Relaxed structures from a DFT study of Ta on Si's site in Si2ON2 (Cmc21)

They can include metastable forms and reference structures, such as a clean host or a free molecule. Learned potentials proposed many of the starting structures, and made any amorphous part.

A periodic cell (N32O16Si31Ta, charge -1), relaxed in DD-RSH-CAM:
80
Lattice="8.8846 -5.5009 0 -8.8846 -5.5009 0 0 -5.5009 -9.712" pbc="T T T"
Si -2.887 -12.885 -9.703
Si 2.952 -12.885 -9.696
Si -1.544 -10.153 -9.683
Si 1.611 -10.191 -9.696
Si 7.181 -10.1 -9.7
Si -2.789 -7.372 -9.7
O -4.467 -12.594 -9.579
O 4.523 -12.579 -9.504
O 0.04 -9.924 -9.467
O -0.186 -15.054 -9.428
N 2.566 -14.379 -8.977
N -6.896 -11.747 -8.955
N -2.613 -14.382 -8.908
N 2.029 -11.659 -8.918
N -1.992 -11.641 -8.915
N 6.948 -11.609 -8.903
N 2.517 -8.952 -8.919
N -2.398 -8.873 -8.916
Si -1.554 -11.783 -7.256
Si 1.608 -11.81 -7.261
Si -5.962 -9.052 -7.327
Si -2.809 -9.022 -7.26
Si -1.538 -6.255 -7.253
Si 1.625 -6.31 -7.269
Si 2.883 -9.07 -7.238
Si 6.008 -9.015 -7.225
O 0.025 -12.057 -7.089
O -4.385 -9.289 -7.066
O 0.042 -6.52 -7.065
O 4.449 -9.305 -6.969
N 2.49 -13.082 -6.524
N -2.431 -13.03 -6.475
N -6.82 -10.323 -6.534
N -1.936 -10.284 -6.492
N 2.022 -10.333 -6.47
N 6.919 -10.275 -6.488
N 2.479 -7.576 -6.48
N -2.4 -7.531 -6.492
Si -5.97 -7.438 -4.873
Si 1.627 -4.687 -4.875
Si 1.627 -10.193 -4.787
Si -1.523 -10.147 -4.823
Si -2.817 -7.397 -4.833
Si 2.925 -7.444 -4.81
Si 6.094 -7.367 -4.79
Si -1.54 -4.637 -4.828
O 0.056 -9.871 -4.653
O -4.402 -7.159 -4.666
O 0.051 -4.452 -4.701
O 4.497 -7.139 -4.63
N 2 -11.723 -4.09
N -6.388 -8.928 -4.095
N -2.4 -8.877 -4.068
N 6.48 -8.882 -4.061
N 2.032 -6.167 -4.083
N -1.961 -6.13 -4.06
N -1.912 -11.604 -4.04
N 2.523 -8.935 -4.026
O -0.119 -2.089 -2.898
Si -7.638 -6.806 -2.642
Si -2.823 -9.076 -2.414
Si 7.644 -6.352 -2.394
Si -1.544 -6.299 -2.402
Si 1.614 -6.305 -2.425
Si 2.904 -3.596 -2.435
Si -2.749 -3.491 -2.383
Si 2.944 -9.068 -2.32
O -4.413 -9.297 -2.244
O 4.554 -9.235 -2.174
O 0.036 -6.585 -2.232
N 0.414 -11.096 -1.795
N -6.456 -7.63 -1.674
N -2.043 -10.348 -1.625
N -2.427 -7.563 -1.636
N 2.534 -7.501 -1.647
N 6.572 -7.524 -1.601
N -1.926 -4.808 -1.63
N 2.003 -4.821 -1.65
Ta 1.406 -10.242 -0.364
Si 2.869 -1.985 -0.028

A periodic cell (N32O16Si31Ta, charge -5), relaxed in DD-RSH-CAM:
80
Lattice="8.8846 -5.5009 0 -8.8846 -5.5009 0 0 -5.5009 -9.712" pbc="T T T"
Si 2.983 -12.975 -9.703
Si 2.802 -7.47 -9.707
Si -2.797 -7.4 -9.71
O -4.491 -12.642 -9.606
O 4.527 -12.497 -9.602
Si 1.592 -10.267 -9.641
O -0.007 -9.974 -9.513
Ta 0.912 -15.432 -9.249
N 7.056 -11.675 -9.092
N -2.577 -14.425 -9.027
N 1.949 -11.79 -8.977
N -2.023 -11.676 -8.963
N -2.483 -8.932 -8.971
N 2.515 -9.013 -8.942
N -6.088 -8.923 -8.914
N 1.906 -6.32 -8.934
O 0.421 -13.82 -8.261
Si -0.816 -5.636 -7.752
Si 1.216 -12.554 -7.598
Si 6.024 -9.066 -7.351
Si -1.64 -11.774 -7.283
Si -5.92 -9.174 -7.267
Si -2.871 -8.995 -7.257
Si 1.582 -6.321 -7.291
Si 2.863 -9.138 -7.23
O 4.479 -9.369 -7.067
O -4.384 -9.507 -7.011
O -0.08 -11.873 -6.934
O 0.041 -6.722 -6.849
N -2.536 -13.045 -6.565
N 7.041 -10.222 -6.613
N -1.999 -10.294 -6.53
N 2.028 -10.328 -6.477
N -6.508 -7.723 -6.498
N -2.633 -7.561 -6.538
N 2.532 -7.591 -6.51
N -6.718 -10.443 -6.406
Si -2.952 -7.446 -4.956
Si -1.593 -10.164 -4.881
Si 1.565 -10.224 -4.909
Si -6.113 -7.452 -4.867
Si 6.009 -7.462 -4.892
Si -1.559 -4.74 -4.943
Si 2.858 -7.506 -4.846
Si 1.621 -4.761 -4.834
O 0.022 -4.526 -4.664
O -0.028 -9.916 -4.628
O -4.534 -7.195 -4.598
O 4.445 -7.237 -4.598
N -2.005 -11.692 -4.146
N 1.892 -11.725 -4.085
N -6.494 -8.952 -4.054
N 2.428 -8.963 -4.056
N 6.456 -8.959 -4.14
N -2.514 -8.924 -4.115
N -2.047 -6.185 -4.125
N 2.01 -6.233 -4.037
Si -2.941 -9.066 -2.481
Si -1.598 -6.337 -2.48
Si 7.244 -6.318 -2.467
Si -2.88 -3.593 -2.47
Si 2.806 -9.165 -2.384
Si 1.592 -6.383 -2.388
Si -7.36 -6.28 -2.395
Si 2.775 -3.577 -2.405
O -0.072 -12.082 -2.255
O 4.437 -9.38 -2.282
O -0.016 -6.608 -2.265
O -4.52 -9.273 -2.243
N -2.157 -10.364 -1.759
N 1.927 -10.361 -1.653
N -2.492 -7.576 -1.702
N 6.418 -7.62 -1.704
N -1.978 -4.843 -1.687
N -6.543 -7.623 -1.647
N 2.502 -7.618 -1.649
N 1.965 -4.88 -1.624
Si -1.484 -10.093 -0.138
Si -2.92 -7.434 -0.037
Si -1.598 -4.684 -0.009

A periodic cell (N32O16Si31Ta, charge -4, net moment 1 μB), relaxed in HSE06:
80
Lattice="8.8846 -5.5009 0 -8.8846 -5.5009 0 0 -5.5009 -9.712" pbc="T T T"
Si 2.985 -12.945 -9.707
Si 2.805 -7.459 -9.691
O -4.487 -12.602 -9.551
O 4.515 -12.409 -9.572
Si 1.578 -10.247 -9.642
O -0.014 -9.896 -9.483
Ta 0.968 -15.423 -9.289
N 7.069 -11.671 -9.116
N -2.559 -14.439 -9.042
N 1.917 -11.784 -8.985
N -1.994 -11.678 -8.974
N -2.525 -8.926 -8.989
N 2.531 -9.008 -8.938
N -6.048 -8.927 -8.936
N 1.886 -6.301 -8.906
O 0.44 -13.836 -8.276
Si -0.843 -5.687 -7.75
Si 1.215 -12.551 -7.588
Si 6.03 -9.08 -7.36
Si -1.65 -11.776 -7.284
Si -5.899 -9.165 -7.272
Si -2.869 -8.983 -7.267
Si 2.881 -9.197 -7.229
Si 1.646 -6.416 -7.244
O 4.494 -9.467 -7.062
O -4.377 -9.549 -6.96
O -0.094 -11.931 -6.875
O 0.07 -6.756 -6.867
N -2.582 -13.041 -6.582
N -1.97 -10.273 -6.553
N 7.071 -10.221 -6.621
N -2.632 -7.52 -6.579
N -6.808 -10.421 -6.477
N 1.997 -10.363 -6.489
N -6.485 -7.716 -6.506
N 2.599 -7.631 -6.494
Si -2.945 -7.423 -4.979
Si -1.59 -10.151 -4.892
Si 1.556 -10.226 -4.91
Si 6.002 -7.454 -4.896
Si -6.101 -7.435 -4.866
Si -1.562 -4.726 -4.938
Si 1.609 -4.738 -4.851
Si 2.872 -7.514 -4.815
O -0.027 -9.863 -4.598
O -4.524 -7.128 -4.593
O 0.018 -4.463 -4.631
O 4.446 -7.184 -4.539
N -1.979 -11.694 -4.168
N 6.416 -8.964 -4.152
N 1.872 -11.727 -4.075
N -6.456 -8.954 -4.07
N -2.54 -8.92 -4.142
N -2.021 -6.186 -4.139
N 1.987 -6.228 -4.062
N 2.441 -8.98 -4.048
Si -2.938 -9.063 -2.496
Si -1.598 -6.336 -2.484
Si 7.239 -6.335 -2.485
Si -2.905 -3.604 -2.474
Si 2.789 -9.173 -2.369
Si 1.585 -6.377 -2.398
Si -7.382 -6.295 -2.387
Si 2.785 -3.579 -2.405
O -0.084 -12.167 -2.219
O 4.414 -9.459 -2.239
O -4.511 -9.33 -2.208
O -0.018 -6.661 -2.245
N -2.093 -10.344 -1.786
N -2.513 -7.57 -1.711
N 2.512 -7.611 -1.655
N 6.357 -7.605 -1.721
N -1.96 -4.832 -1.699
N 1.833 -10.338 -1.629
N -6.51 -7.606 -1.643
N 1.939 -4.868 -1.632
Si -1.47 -10.095 -0.161
Si -2.912 -7.428 -0.037
Si -1.602 -4.668 -0.014
Si -2.822 -1.885 -0.009

A periodic cell (N32O16Si31Ta, charge -4, net moment 1 μB), relaxed in DD-RSH-CAM:
80
Lattice="8.8846 -5.5009 0 -8.8846 -5.5009 0 0 -5.5009 -9.712" pbc="T T T"
Si 2.989 -12.948 -9.709
Si 2.791 -7.464 -9.689
O -4.499 -12.658 -9.579
O 4.527 -12.469 -9.6
Si 1.577 -10.257 -9.641
O -0.018 -9.968 -9.512
Ta 0.973 -15.411 -9.306
N 7.049 -11.667 -9.098
N -2.549 -14.43 -9.027
N 1.941 -11.782 -8.976
N -2.03 -11.676 -8.965
N -2.493 -8.926 -8.973
N 2.494 -9.001 -8.926
N -6.062 -8.912 -8.922
N 1.907 -6.291 -8.893
O 0.451 -13.837 -8.294
Si -0.858 -5.683 -7.743
Si 1.207 -12.564 -7.607
Si 6.029 -9.075 -7.352
Si -1.653 -11.781 -7.284
Si -5.896 -9.153 -7.267
Si -2.854 -8.99 -7.256
Si 2.877 -9.176 -7.226
Si 1.655 -6.402 -7.239
O 4.487 -9.408 -7.089
O -4.373 -9.494 -6.98
O -0.094 -11.909 -6.941
O 0.085 -6.707 -6.879
N -2.551 -13.053 -6.566
N 7.049 -10.231 -6.614
N -6.789 -10.415 -6.473
N -1.99 -10.296 -6.534
N 2.02 -10.339 -6.467
N -6.509 -7.718 -6.504
N -2.59 -7.551 -6.548
N 2.583 -7.621 -6.484
Si -2.94 -7.441 -4.965
Si -1.593 -10.165 -4.882
Si 1.56 -10.224 -4.901
Si 6.008 -7.466 -4.889
Si -6.107 -7.441 -4.87
Si -1.564 -4.739 -4.936
Si 1.607 -4.744 -4.852
Si 2.873 -7.515 -4.812
O 0.016 -4.513 -4.665
O -0.029 -9.92 -4.62
O -4.526 -7.189 -4.625
O 4.449 -7.237 -4.567
N -2.002 -11.695 -4.152
N 1.901 -11.719 -4.07
N 6.442 -8.965 -4.139
N -6.488 -8.949 -4.065
N -2.518 -8.924 -4.123
N -2.042 -6.186 -4.126
N 2.01 -6.22 -4.055
N 2.419 -8.966 -4.038
Si -2.943 -9.06 -2.489
Si -1.602 -6.334 -2.479
Si 7.239 -6.326 -2.477
Si -2.896 -3.598 -2.469
Si 2.795 -9.156 -2.372
Si 1.584 -6.367 -2.398
Si -7.374 -6.286 -2.391
Si 2.777 -3.568 -2.406
O 4.419 -9.392 -2.261
O -0.018 -6.607 -2.267
O -0.08 -12.097 -2.246
O -4.519 -9.273 -2.24
N -2.133 -10.354 -1.771
N -2.494 -7.577 -1.7
N 6.4 -7.615 -1.708
N -1.988 -4.843 -1.688
N 1.875 -10.343 -1.637
N -6.54 -7.61 -1.633
N 2.487 -7.608 -1.646
N 1.96 -4.869 -1.625
Si -1.5 -10.105 -0.157
Si -2.924 -7.435 -0.035
Si -1.608 -4.683 -0.011
Si -2.807 -1.898 -0.005
